Relaxed structures: Si

Shear strain was applied to pure Si between [001] and [110]. The strain is the decrease of the right angle between them, in hundredths of a radian. Only the atoms relaxed in the strained cells.

Si (Ia-3), relaxed in MS-B86bl (VASP):
{"group": "Ia-3", "cell": {"a": 6.641}, "sites": [["Si", "16c", 0.1488, 0.1488, 0.1488]]}

Si (Ia-3), relaxed in HSE12s (VASP):
{"group": "Ia-3", "cell": {"a": 6.608}, "sites": [["Si", "16c", 0.1491, 0.1491, 0.1491]]}

Si (Ia-3), +1.8% shear strain between [001] and [110], relaxed in r2SCAN (VASP):
{"group": "P-1", "cell": {"a": 5.704, "b": 5.753, "c": 5.753, "alpha": 109.47, "beta": 109.13, "gamma": 109.13}, "sites": [["Si", "2i", 0.0016, 0.7991, 0.4999], ["Si", "2i", 0.2025, 0.4996, 0.999], ["Si", "2i", 0.2996, 0.3007, 0.3001], ["Si", "2i", 0.4985, 0.9984, 0.2003]]}

Si (Ia-3), +1.8% shear strain between [001] and [110], relaxed in PBEsol (Quantum ESPRESSO):
{"group": "P-1", "cell": {"a": 5.67, "b": 5.718, "c": 5.718, "alpha": 109.47, "beta": 109.13, "gamma": 109.13}, "sites": [["Si", "2i", 0.0021, 0.7965, 0.5], ["Si", "2i", 0.2052, 0.4993, 0.9987], ["Si", "2i", 0.2967, 0.2981, 0.2974], ["Si", "2i", 0.4979, 0.998, 0.2028]]}

Si (Ia-3), +1.8% shear strain between [001] and [110], relaxed in LDA (GPAW):
{"group": "P-1", "cell": {"a": 5.647, "b": 5.696, "c": 5.696, "alpha": 109.47, "beta": 109.13, "gamma": 109.13}, "sites": [["Si", "2i", 0.002, 0.7967, 0.5], ["Si", "2i", 0.205, 0.4994, 0.9987], ["Si", "2i", 0.2969, 0.2983, 0.2976], ["Si", "2i", 0.498, 0.9981, 0.2026]]}

Si (Ia-3), +1.8% shear strain between [001] and [110], relaxed in MS-B86bl (VASP):
{"group": "P-1", "cell": {"a": 5.702, "b": 5.751, "c": 5.751, "alpha": 109.47, "beta": 109.13, "gamma": 109.13}, "sites": [["Si", "2i", 0.0017, 0.7982, 0.4999], ["Si", "2i", 0.2035, 0.4995, 0.9989], ["Si", "2i", 0.2986, 0.2998, 0.2992], ["Si", "2i", 0.4983, 0.9983, 0.2012]]}

Si (Ia-3), +1.8% shear strain between [001] and [110], relaxed in LAK (VASP):
{"group": "P-1", "cell": {"a": 5.74, "b": 5.789, "c": 5.789, "alpha": 109.47, "beta": 109.13, "gamma": 109.13}, "sites": [["Si", "2i", 0.0011, 0.8012, 0.4998], ["Si", "2i", 0.2003, 0.4997, 0.9993], ["Si", "2i", 0.3018, 0.3027, 0.3022], ["Si", "2i", 0.4989, 0.9988, 0.1983]]}

Si (Ia-3), +1.8% shear strain between [001] and [110], relaxed in HSE06 (VASP):
{"group": "P-1", "cell": {"a": 5.681, "b": 5.73, "c": 5.73, "alpha": 109.47, "beta": 109.13, "gamma": 109.13}, "sites": [["Si", "2i", 0.0017, 0.7986, 0.4998], ["Si", "2i", 0.203, 0.4995, 0.9989], ["Si", "2i", 0.2989, 0.3001, 0.2994], ["Si", "2i", 0.4984, 0.9983, 0.2008]]}

Si (Ia-3), +1.8% shear strain between [001] and [110], relaxed in HSE12s (VASP):
{"group": "P-1", "cell": {"a": 5.675, "b": 5.723, "c": 5.723, "alpha": 109.47, "beta": 109.13, "gamma": 109.13}, "sites": [["Si", "2i", 0.0017, 0.7987, 0.4998], ["Si", "2i", 0.2029, 0.4995, 0.9989], ["Si", "2i", 0.299, 0.3002, 0.2996], ["Si", "2i", 0.4984, 0.9983, 0.2007]]}

Si (Ia-3), +3.6% shear strain between [001] and [110], relaxed in r2SCAN (VASP):
{"group": "P-1", "cell": {"a": 5.656, "b": 5.754, "c": 5.754, "alpha": 109.46, "beta": 108.78, "gamma": 108.78}, "sites": [["Si", "2i", 0.0031, 0.7996, 0.4997], ["Si", "2i", 0.2036, 0.4992, 0.9982], ["Si", "2i", 0.3004, 0.3026, 0.3015], ["Si", "2i", 0.4971, 0.9971, 0.1994]]}

Si (Ia-3), +3.6% shear strain between [001] and [110], relaxed in PBEsol (Quantum ESPRESSO):
{"group": "P-1", "cell": {"a": 5.621, "b": 5.719, "c": 5.719, "alpha": 109.46, "beta": 108.78, "gamma": 108.78}, "sites": [["Si", "2i", 0.0043, 0.7972, 0.4998], ["Si", "2i", 0.2065, 0.4988, 0.9975], ["Si", "2i", 0.2974, 0.3004, 0.299], ["Si", "2i", 0.4959, 0.9963, 0.2016]]}

Si (Ia-3), +3.6% shear strain between [001] and [110], relaxed in LDA (GPAW):
{"group": "P-1", "cell": {"a": 5.599, "b": 5.696, "c": 5.696, "alpha": 109.46, "beta": 108.78, "gamma": 108.78}, "sites": [["Si", "2i", 0.0041, 0.7973, 0.4998], ["Si", "2i", 0.2063, 0.4989, 0.9976], ["Si", "2i", 0.2976, 0.3005, 0.2991], ["Si", "2i", 0.4961, 0.9964, 0.2014]]}

Si (Ia-3), +3.6% shear strain between [001] and [110], relaxed in MS-B86bl (VASP):
{"group": "P-1", "cell": {"a": 5.654, "b": 5.751, "c": 5.751, "alpha": 109.46, "beta": 108.78, "gamma": 108.78}, "sites": [["Si", "2i", 0.0034, 0.7987, 0.4996], ["Si", "2i", 0.2046, 0.4991, 0.9979], ["Si", "2i", 0.2994, 0.3019, 0.3006], ["Si", "2i", 0.4967, 0.9967, 0.2001]]}

Si (Ia-3), +3.6% shear strain between [001] and [110], relaxed in LAK (VASP):
{"group": "P-1", "cell": {"a": 5.691, "b": 5.79, "c": 5.79, "alpha": 109.46, "beta": 108.78, "gamma": 108.78}, "sites": [["Si", "2i", 0.0023, 0.8015, 0.4996], ["Si", "2i", 0.2014, 0.4995, 0.9986], ["Si", "2i", 0.3027, 0.3045, 0.3034], ["Si", "2i", 0.4979, 0.9977, 0.1977]]}

Si (Ia-3), +3.6% shear strain between [001] and [110], relaxed in HSE06 (VASP):
{"group": "P-1", "cell": {"a": 5.633, "b": 5.73, "c": 5.73, "alpha": 109.46, "beta": 108.78, "gamma": 108.78}, "sites": [["Si", "2i", 0.0034, 0.799, 0.4996], ["Si", "2i", 0.2041, 0.4991, 0.9979], ["Si", "2i", 0.2997, 0.3021, 0.3008], ["Si", "2i", 0.4968, 0.9967, 0.1998]]}

Si (Ia-3), +3.6% shear strain between [001] and [110], relaxed in HSE12s (VASP):
{"group": "P-1", "cell": {"a": 5.626, "b": 5.723, "c": 5.723, "alpha": 109.46, "beta": 108.78, "gamma": 108.78}, "sites": [["Si", "2i", 0.0033, 0.7992, 0.4996], ["Si", "2i", 0.204, 0.4991, 0.9979], ["Si", "2i", 0.2998, 0.3022, 0.3009], ["Si", "2i", 0.4968, 0.9967, 0.1996]]}

Si (Ia-3), +5.4% shear strain between [001] and [110], relaxed in r2SCAN (VASP):
{"group": "P-1", "cell": {"a": 5.607, "b": 5.754, "c": 5.754, "alpha": 109.45, "beta": 108.43, "gamma": 108.43}, "sites": [["Si", "2i", 0.0046, 0.8, 0.4995], ["Si", "2i", 0.2049, 0.4989, 0.9973], ["Si", "2i", 0.3011, 0.3045, 0.3027], ["Si", "2i", 0.4957, 0.9958, 0.1985]]}

Si (Ia-3), +5.4% shear strain between [001] and [110], relaxed in PBEsol (Quantum ESPRESSO):
{"group": "P-1", "cell": {"a": 5.573, "b": 5.719, "c": 5.719, "alpha": 109.45, "beta": 108.43, "gamma": 108.43}, "sites": [["Si", "2i", 0.0066, 0.7978, 0.4995], ["Si", "2i", 0.2089, 0.4985, 0.9965], ["Si", "2i", 0.2977, 0.3026, 0.3004], ["Si", "2i", 0.4938, 0.9948, 0.2006]]}

Si (Ia-3), +5.4% shear strain between [001] and [110], relaxed in LDA (GPAW):
{"group": "P-1", "cell": {"a": 5.551, "b": 5.696, "c": 5.696, "alpha": 109.45, "beta": 108.43, "gamma": 108.43}, "sites": [["Si", "2i", 0.0063, 0.798, 0.4995], ["Si", "2i", 0.2084, 0.4986, 0.9966], ["Si", "2i", 0.2981, 0.3027, 0.3006], ["Si", "2i", 0.494, 0.9948, 0.2004]]}

Si (Ia-3), +5.4% shear strain between [001] and [110], relaxed in MS-B86bl (VASP):
{"group": "P-1", "cell": {"a": 5.605, "b": 5.752, "c": 5.752, "alpha": 109.45, "beta": 108.43, "gamma": 108.43}, "sites": [["Si", "2i", 0.0052, 0.7992, 0.4993], ["Si", "2i", 0.2059, 0.4987, 0.997], ["Si", "2i", 0.3001, 0.3039, 0.302], ["Si", "2i", 0.4952, 0.9952, 0.1991]]}

Si (Ia-3), +5.4% shear strain between [001] and [110], relaxed in LAK (VASP):
{"group": "P-1", "cell": {"a": 5.642, "b": 5.79, "c": 5.79, "alpha": 109.45, "beta": 108.43, "gamma": 108.43}, "sites": [["Si", "2i", 0.0037, 0.8019, 0.4993], ["Si", "2i", 0.2028, 0.4994, 0.9981], ["Si", "2i", 0.3034, 0.3062, 0.3048], ["Si", "2i", 0.4968, 0.9967, 0.1969]]}

Si (Ia-3), +5.4% shear strain between [001] and [110], relaxed in HSE06 (VASP):
{"group": "P-1", "cell": {"a": 5.584, "b": 5.73, "c": 5.73, "alpha": 109.45, "beta": 108.43, "gamma": 108.43}, "sites": [["Si", "2i", 0.0051, 0.7995, 0.4993], ["Si", "2i", 0.2053, 0.4988, 0.997], ["Si", "2i", 0.3003, 0.3041, 0.3021], ["Si", "2i", 0.4952, 0.9952, 0.1988]]}

Si (Ia-3), +5.4% shear strain between [001] and [110], relaxed in HSE12s (VASP):
{"group": "P-1", "cell": {"a": 5.578, "b": 5.724, "c": 5.724, "alpha": 109.45, "beta": 108.43, "gamma": 108.43}, "sites": [["Si", "2i", 0.005, 0.7996, 0.4994], ["Si", "2i", 0.2051, 0.4988, 0.997], ["Si", "2i", 0.3005, 0.3042, 0.3022], ["Si", "2i", 0.4953, 0.9953, 0.1987]]}
